Relaxed structures: La2GaAlO6

In La2GaAlO6, every Al atom was replaced by Sc or In. Each began in the structure of La2GaAlO6, and the atoms and the lattice relaxed within its symmetry.

La2GaScO6 (P4/mmm), held on the lattice of La2GaAlO6, relaxed in LDA (VASP):
{"group": "P4/mmm", "cell": {"a": 3.789, "c": 7.578}, "sites": [["Ga", "1a", 0, 0, 0], ["La", "2h", 0.5, 0.5, 0.2449], ["O", "2e", 0, 0.5, 0.5], ["O", "2f", 0, 0.5, 0], ["O", "2g", 0, 0, 0.2415], ["Sc", "1b", 0, 0, 0.5]]}
